Relaxed structures: BaTiO3

One point defect at a time was put into BaTiO3: Ti vacancy; H interstitial. The perfect cell has 40 atoms. Its lattice was held, and the atoms relaxed.

A neutral Ti vacancy in BaTiO3 (P4mm), 40-atom cell, spin-polarized, relaxed in PBEsol (VASP):
{"group": "I4mm", "cell": {"a": 11.222, "c": 8.138}, "sites": [["Ba", "8d", 0, 0.2432, 0.5136], ["Ba", "8d", 0, 0.2434, 0.0304], ["O", "2a", 0, 0, 0.5381], ["O", "2a", 0, 0, 0.9983], ["O", "4b", 0, 0.5, 0.0091], ["O", "8c", 0.124, 0.124, 0.7643], ["O", "8c", 0.1369, 0.1369, 0.2666], ["O", "8c", 0.2492, 0.2492, 0.0125], ["O", "16e", 0.1218, 0.374, 0.7652], ["Ti", "2a", 0, 0, 0.7739], ["Ti", "4b", 0, 0.5, 0.2832], ["Ti", "8c", 0.2498, 0.2498, 0.7781]]}

A neutral H interstitial in BaTiO3 (P4mm), 40-atom cell, spin-polarized, relaxed in PBEsol (VASP):
{"group": "I4mm", "cell": {"a": 11.222, "c": 8.138}, "sites": [["Ba", "2a", 0, 0, 0.254], ["Ba", "2a", 0, 0, 0.7929], ["Ba", "4b", 0, 0.5, 0.2742], ["Ba", "8c", 0.25, 0.25, 0.7741], ["H", "2a", 0, 0, 0.5229], ["O", "8c", 0.1257, 0.1257, 0.5146], ["O", "8c", 0.1261, 0.1261, 0.0158], ["O", "8d", 0, 0.2503, 0.7587], ["O", "8d", 0, 0.2508, 0.2587], ["O", "16e", 0.1246, 0.3754, 0.0148], ["Ti", "8d", 0, 0.2491, 0.5326], ["Ti", "8d", 0, 0.2529, 0.0326]]}
